Computed properties of Sr2AgInO4 (P4/mmm)

This crystal was built from Ba2AgInO4 (P4/mmm; itself made from Ba2ScCuO4 by substitution) by replacing Ba by Sr.

VASP relaxed the cell in PBE, with PBE PAW potentials (O, Sr_sv, Ag, In_d), a 520 eV cutoff, Gaussian smearing of 0.02 eV. That geometry also served for the hybrid HSE06@PBE (GPAW) and r2SCAN (GPAW). A copy was also relaxed with the machine-learned potential SevenNet-0.

Computing times, on virtual CPUs of a shared server
Method | k-points | One run
PBE (VASP) | 6×6×3 | not given
r2SCAN (GPAW) | 6×6×3 | 3.9 min on 2 CPUs
HSE06@PBE (GPAW) | 4×4×2 | 2 min on 4 CPUs
SevenNet-0 | n/a | under 1 s on 1 CPU
One run is the wall time to compute the 8-atom cell from scratch, at fixed geometry with those k-points, plus any analysis of its bands, orbitals and charges, which differs between methods.

A machine-learned potential finds that this structure, once disturbed, distorts and gains at least 39 meV per atom.

The crystal is tetragonal, P4/mmm (No. 123), with a = 4.113 Å, c = 8.615 Å. Its sites are O 2f (0, 1/2, 0), 2g (0, 0, 0.265); Ag 1b (0, 0, 1/2); In 1a (0, 0, 0); Sr 2h (1/2, 1/2, 0.208). Sr has 8 O at 2.73 to 2.95 Å; In has 6 O at 2.06 to 2.28 Å.

Property | Method and value
Band gap (eV) | PBE gives 1.15, HSE06@PBE gives 2.43, r2SCAN gives 1.53
Formation energy (eV/atom) | PBE gives −1.792, SevenNet-0 gives −1.806
Volume per atom (Å³) | PBE gives 18.22, SevenNet-0 gives 18.38
Harmonic-mean electron mass (m_e) | PBE gives 0.301
Mean electronic permittivity | PBE gives 4.50
Highest TO phonon at Γ (cm⁻¹) | PBE gives 716, SevenNet-0 gives 709

In PBE the gap is indirect; the valence edge is mainly O p and In d; the conduction edge is mainly In s, Ag d and O s.

At 0 K, PBE finds it unstable, with imaginary vibration at the zone centre (down to 86i cm⁻¹).